Relaxed structures: Sc5PdNi4

One point defect at a time was put into Sc5PdNi4: Pd-on-Sc antisite (site 1 of 3); Ni vacancy (site 1 of 2); Ni vacancy (site 2 of 2). The perfect cell has 40 atoms. Its lattice was held, and the atoms relaxed.

Sc5PdNi4 (P4/mmm), relaxed in PBEsol:
{"group": "P4/mmm", "cell": {"a": 3.148, "c": 15.815}, "sites": [["Ni", "2h", 0.5, 0.5, 0.0975], ["Ni", "2h", 0.5, 0.5, 0.2942], ["Pd", "1d", 0.5, 0.5, 0.5], ["Sc", "1a", 0, 0, 0], ["Sc", "2g", 0, 0, 0.1958], ["Sc", "2g", 0, 0, 0.391]]}

A neutral Pd-on-Sc antisite (site 1 of 3) in Sc5PdNi4 (P4/mmm), 40-atom cell, relaxed in r2SCAN:
{"group": "I4/mmm", "cell": {"a": 6.348, "c": 31.858}, "sites": [["Ni", "16m", 0.2422, 0.2422, 0.4524], ["Ni", "16m", 0.2434, 0.2434, 0.1452], ["Pd", "2a", 0, 0, 0], ["Pd", "8f", 0.25, 0.25, 0.25], ["Sc", "2b", 0, 0, 0.5], ["Sc", "4c", 0, 0.5, 0], ["Sc", "4e", 0, 0, 0.0896], ["Sc", "4e", 0, 0, 0.1938], ["Sc", "4e", 0, 0, 0.3052], ["Sc", "4e", 0, 0, 0.4021], ["Sc", "8g", 0, 0.5, 0.0976], ["Sc", "8g", 0, 0.5, 0.1952]]}

A neutral Pd-on-Sc antisite (site 1 of 3) in Sc5PdNi4 (P4/mmm), 40-atom cell, relaxed in PBEsol:
{"group": "I4/mmm", "cell": {"a": 6.295, "c": 31.629}, "sites": [["Ni", "16m", 0.242, 0.242, 0.4522], ["Ni", "16m", 0.2435, 0.2435, 0.1454], ["Pd", "2a", 0, 0, 0], ["Pd", "8f", 0.25, 0.25, 0.25], ["Sc", "2b", 0, 0, 0.5], ["Sc", "4c", 0, 0.5, 0], ["Sc", "4e", 0, 0, 0.0898], ["Sc", "4e", 0, 0, 0.194], ["Sc", "4e", 0, 0, 0.3052], ["Sc", "4e", 0, 0, 0.4019], ["Sc", "8g", 0, 0.5, 0.0976], ["Sc", "8g", 0, 0.5, 0.1952]]}

A neutral Ni vacancy (site 1 of 2) in Sc5PdNi4 (P4/mmm), 40-atom cell, relaxed in r2SCAN:
{"group": "I4mm", "cell": {"a": 6.348, "c": 31.858}, "sites": [["Ni", "2a", 0, 0, 0.1037], ["Ni", "2a", 0, 0, 0.1981], ["Ni", "2a", 0, 0, 0.4005], ["Ni", "2a", 0, 0, 0.6018], ["Ni", "2a", 0, 0, 0.7039], ["Ni", "2a", 0, 0, 0.7988], ["Ni", "2a", 0, 0, 0.8941], ["Ni", "4b", 0, 0.5, 0.1032], ["Ni", "4b", 0, 0.5, 0.2018], ["Ni", "4b", 0, 0.5, 0.2987], ["Ni", "4b", 0, 0.5, 0.3965], ["Pd", "2a", 0, 0, 0.0012], ["Pd", "2a", 0, 0, 0.499], ["Pd", "4b", 0, 0.5, 0.4998], ["Sc", "8c", 0.2485, 0.2485, 0.2503], ["Sc", "8c", 0.2487, 0.2487, 0.9453], ["Sc", "8c", 0.2489, 0.2489, 0.3477], ["Sc", "8c", 0.2491, 0.2491, 0.6523], ["Sc", "8c", 0.2497, 0.2497, 0.5545]]}

A neutral Ni vacancy (site 1 of 2) in Sc5PdNi4 (P4/mmm), 40-atom cell, relaxed in PBEsol:
{"group": "I4mm", "cell": {"a": 6.295, "c": 31.629}, "sites": [["Ni", "2a", 0, 0, 0.1037], ["Ni", "2a", 0, 0, 0.1981], ["Ni", "2a", 0, 0, 0.4004], ["Ni", "2a", 0, 0, 0.6017], ["Ni", "2a", 0, 0, 0.704], ["Ni", "2a", 0, 0, 0.7989], ["Ni", "2a", 0, 0, 0.894], ["Ni", "4b", 0, 0.5, 0.1031], ["Ni", "4b", 0, 0.5, 0.2018], ["Ni", "4b", 0, 0.5, 0.2988], ["Ni", "4b", 0, 0.5, 0.3966], ["Pd", "2a", 0, 0, 0.0012], ["Pd", "2a", 0, 0, 0.4989], ["Pd", "4b", 0, 0.5, 0.4998], ["Sc", "8c", 0.2486, 0.2486, 0.2503], ["Sc", "8c", 0.2486, 0.2486, 0.9453], ["Sc", "8c", 0.2488, 0.2488, 0.3477], ["Sc", "8c", 0.2489, 0.2489, 0.6523], ["Sc", "8c", 0.2497, 0.2497, 0.5544]]}

A neutral Ni vacancy (site 2 of 2) in Sc5PdNi4 (P4/mmm), 40-atom cell, relaxed in r2SCAN:
{"group": "I4mm", "cell": {"a": 6.348, "c": 31.858}, "sites": [["Ni", "2a", 0, 0, 0.104], ["Ni", "2a", 0, 0, 0.2018], ["Ni", "2a", 0, 0, 0.296], ["Ni", "2a", 0, 0, 0.6017], ["Ni", "2a", 0, 0, 0.7006], ["Ni", "2a", 0, 0, 0.8013], ["Ni", "2a", 0, 0, 0.8969], ["Ni", "4b", 0, 0.5, 0.1029], ["Ni", "4b", 0, 0.5, 0.2015], ["Ni", "4b", 0, 0.5, 0.2991], ["Ni", "4b", 0, 0.5, 0.3972], ["Pd", "2a", 0, 0, 0.5016], ["Pd", "2a", 0, 0, 0.9974], ["Pd", "4b", 0, 0.5, 0.4997], ["Sc", "8c", 0.2478, 0.2478, 0.3485], ["Sc", "8c", 0.2485, 0.2485, 0.4451], ["Sc", "8c", 0.2487, 0.2487, 0.0543], ["Sc", "8c", 0.2492, 0.2492, 0.7503], ["Sc", "8c", 0.25, 0.25, 0.6521]]}

A neutral Ni vacancy (site 2 of 2) in Sc5PdNi4 (P4/mmm), 40-atom cell, relaxed in PBEsol:
{"group": "I4mm", "cell": {"a": 6.295, "c": 31.629}, "sites": [["Ni", "2a", 0, 0, 0.1038], ["Ni", "2a", 0, 0, 0.2019], ["Ni", "2a", 0, 0, 0.2961], ["Ni", "2a", 0, 0, 0.6015], ["Ni", "2a", 0, 0, 0.7005], ["Ni", "2a", 0, 0, 0.8016], ["Ni", "2a", 0, 0, 0.8972], ["Ni", "4b", 0, 0.5, 0.1028], ["Ni", "4b", 0, 0.5, 0.2014], ["Ni", "4b", 0, 0.5, 0.2993], ["Ni", "4b", 0, 0.5, 0.3973], ["Pd", "2a", 0, 0, 0.5016], ["Pd", "2a", 0, 0, 0.9973], ["Pd", "4b", 0, 0.5, 0.4996], ["Sc", "8c", 0.248, 0.248, 0.3484], ["Sc", "8c", 0.2484, 0.2484, 0.4451], ["Sc", "8c", 0.2486, 0.2486, 0.0542], ["Sc", "8c", 0.249, 0.249, 0.7503], ["Sc", "8c", 0.25, 0.25, 0.6521]]}
